Computed properties of Sr2MnSnO6 (P4/mmm)

This crystal was derived from Sr2TiSnO6 (P4/mmm; itself made from SrTiO3 by substitution) by replacing Ti by Mn.

PBEsol: plane-wave DFT (VASP), gave the structure
CHGNet 0.3.0: machine-learned potential, relaxed for itself

Computing times, on virtual CPUs of a shared server
Method | k-points | One run
PBEsol (VASP) | 8×8×4 | 3.8 min on 2 CPUs
CHGNet 0.3.0 | n/a | under 1 s on 1 CPU
One run is the wall time to compute the 10-atom cell from scratch, at fixed geometry with those k-points, plus any analysis of its bands, orbitals and charges, which differs between methods.

A machine-learned potential finds that this structure, once disturbed, distorts and gains at least 27 meV per atom. PBEsol often misses the gap of magnetic compounds like this one. The formation energy's elemental references include antiferromagnetic fcc Mn. Bulk Sr2MnSnO6 was computed with parallel spins. At its relaxed geometry under PBEsol, one antiparallel start ends about 50 meV per magnetic atom lower, so the moment, gap and stability given are not the ground state's.

data_Sr2MnSnO6
_symmetry_space_group_name_H-M 'P4/mmm'
_symmetry_Int_Tables_number 123
_cell_length_a 3.942
_cell_length_b 3.942
_cell_length_c 7.851
_cell_angle_alpha 90
_cell_angle_beta 90
_cell_angle_gamma 90
loop_
_atom_site_label
_atom_site_fract_x
_atom_site_fract_y
_atom_site_fract_z
O1 0 0.5 0
O2 0.5 0.5 0.2646
O3 0 0.5 0.5
Mn1 0.5 0.5 0.5
Sr1 0 0 0.2674
Sn1 0.5 0.5 0

At 0 K, CHGNet 0.3.0 finds it unstable, with imaginary vibration at the zone centre (down to 230i cm⁻¹).

Method | Formation energy (eV/atom) | Spin moment per atom (μB) | Volume per atom (Å³) | Bulk modulus (GPa)
PBEsol | −2.305 | 0.30 | 12.20 | n/a
CHGNet 0.3.0 | n/a | n/a | 12.90 | 124

It has no band gap in PBEsol, and the states at the Fermi level are mainly Mn d and O p.